Computed properties of Ag4TeSe (P4mm)

Ag4TeSe was built from Ag4SSe (P1) by replacing S by Te.

Method
We optimised the atoms and lattice with plane-wave HSE06 in our DFT code, keeping the symmetry. We then ran RPA@r2SCAN (VASP) on the result. For comparison we relaxed it with r2SCAN (our DFT code).

Computing times, on virtual CPUs of a shared AMD EPYC server
Method | k-points | One run
HSE06 (our DFT code) | 6×4×4 | 1.7 min on 2 CPUs
HSE06 (VASP) | 4×3×3 | not given
r2SCAN (our DFT code) | 6×4×4 | 43 s on 1 CPU
r2SCAN+D3(BJ) (our DFT code) | 6×4×4 | 28 s on 1 CPU
SCAN+rVV10 (VASP) | 6×4×4 | not given
HSEsol (VASP) | 3×2×2 | not given
RPA@r2SCAN (VASP) | n/a | not given
One run is the wall time to compute the 6-atom cell from scratch, at fixed geometry with those k-points, plus any analysis of its bands, orbitals and charges, which differs between methods. Semilocal runs correct the energies, forces and stresses of HSE06 (VASP) for a coarse k-mesh, and a single run's time leaves them out. The RPA's time for a cell covers about twenty starts of its program, on the primitive cell and several k-meshes, which count as one run.

Spin-orbit coupling is left out of the properties listed below, though the crystal holds Te. The RPA's numerical error is about 5 meV per atom in a crystal with a clear gap and 15 in one without, or at times three times that, so it doesn't resolve smaller differences.

Structure
{"space_group": "P4mm (No. 99)", "abc_angstrom": [6.037, 6.037, 4.704], "angles": [90, 90, 90], "sites": [["Te", "1a", 0, 0, 0.334], ["Se", "1b", 0.5, 0.5, 0.6873], ["Ag", "4d", 0.2523, 0.2523, 0.991]]}

Stability
At 0 K, PBEsol in the program VASP finds a vibration that is very soft or unstable.

Properties
Method | Band gap (eV) | Formation energy (eV/atom) | Volume per atom (Å³) | Harmonic-mean electron mass (m_e)
HSE06 | 1.74 | −0.156 | 28.58 | n/a
r2SCAN | 0.88 | −0.088 | 26.31 | 0.222
RPA@r2SCAN | n/a | −0.039 | n/a | n/a

In HSE06 the gap is indirect; the valence edge is mainly Ag d, Te p and Ag s; the conduction edge is mainly Ag p. LDA in our DFT code disagrees on the band gap, giving 0.00 eV. Local-orbital PBEsol in the program CP2K disagrees on the band gap, giving 0.09 eV. Local-orbital BLYP in the program SIESTA has no result, as its relaxation didn't settle in 14 steps.